Relaxed structures: Sn3GeSe4

The Ge and Sn atoms of Sn3GeSe4 were arranged in different patterns on the sites that they share. All patterns used one cell of 16 atoms with 8 of these sites, and the atoms and the lattice relaxed.

Sn3GeSe4 (P4/mmm), relaxed in LDA (CP2K):
{"group": "P4/mmm", "cell": {"a": 4.115, "c": 11.574}, "sites": [["Ge", "1a", 0, 0, 0], ["Se", "1c", 0.5, 0.5, 0], ["Se", "1d", 0.5, 0.5, 0.5], ["Se", "2g", 0, 0, 0.2416], ["Sn", "1b", 0, 0, 0.5], ["Sn", "2h", 0.5, 0.5, 0.246]]}

Sn3GeSe4 (I4/mmm), unstable to distortion according to a learned potential, relaxed in r2SCAN (VASP):
{"group": "I4/mmm", "cell": {"a": 5.933, "c": 23.642}, "sites": [["Ge", "4e", 0, 0, 0.1257], ["Se", "2a", 0, 0, 0], ["Se", "2b", 0, 0, 0.5], ["Se", "4e", 0, 0, 0.2423], ["Se", "8g", 0, 0.5, 0.125], ["Sn", "4c", 0, 0.5, 0], ["Sn", "4d", 0, 0.5, 0.25], ["Sn", "4e", 0, 0, 0.3751]]}

Sn3GeSe4 (I4/mmm), unstable to distortion according to a learned potential, relaxed in PBEsol (VASP):
{"group": "I4/mmm", "cell": {"a": 5.866, "c": 23.361}, "sites": [["Ge", "4e", 0, 0, 0.1243], ["Se", "2a", 0, 0, 0], ["Se", "2b", 0, 0, 0.5], ["Se", "4e", 0, 0, 0.243], ["Se", "8g", 0, 0.5, 0.1249], ["Sn", "4c", 0, 0.5, 0], ["Sn", "4d", 0, 0.5, 0.25], ["Sn", "4e", 0, 0, 0.374]]}

Sn3GeSe4 (I4/mmm), unstable to distortion according to a learned potential, relaxed in LDA (CP2K):
{"group": "I4/mmm", "cell": {"a": 5.817, "c": 23.16}, "sites": [["Ge", "4e", 0, 0, 0.1244], ["Se", "2a", 0, 0, 0], ["Se", "2b", 0, 0, 0.5], ["Se", "4e", 0, 0, 0.2434], ["Se", "8g", 0, 0.5, 0.1249], ["Sn", "4c", 0, 0.5, 0], ["Sn", "4d", 0, 0.5, 0.25], ["Sn", "4e", 0, 0, 0.3741]]}

Sn3GeSe4 (Imma), unstable to distortion according to a learned potential, relaxed in PBEsol (VASP):
{"group": "Imma", "cell": {"a": 5.866, "b": 5.871, "c": 23.378}, "sites": [["Ge", "4e", 0, 0.25, 0.0627], ["Se", "4e", 0, 0.25, 0.18], ["Se", "4e", 0, 0.25, 0.4359], ["Se", "4e", 0, 0.25, 0.6876], ["Se", "4e", 0, 0.25, 0.9412], ["Sn", "4e", 0, 0.25, 0.3133], ["Sn", "4e", 0, 0.25, 0.5622], ["Sn", "4e", 0, 0.25, 0.8162]]}

Sn3GeSe4 (Imma), unstable to distortion according to a learned potential, relaxed in LDA (CP2K):
{"group": "Imma", "cell": {"a": 5.817, "b": 5.822, "c": 23.167}, "sites": [["Ge", "4e", 0, 0.25, 0.0626], ["Se", "4e", 0, 0.25, 0.1807], ["Se", "4e", 0, 0.25, 0.4361], ["Se", "4e", 0, 0.25, 0.6878], ["Se", "4e", 0, 0.25, 0.9412], ["Sn", "4e", 0, 0.25, 0.3133], ["Sn", "4e", 0, 0.25, 0.5622], ["Sn", "4e", 0, 0.25, 0.8159]]}
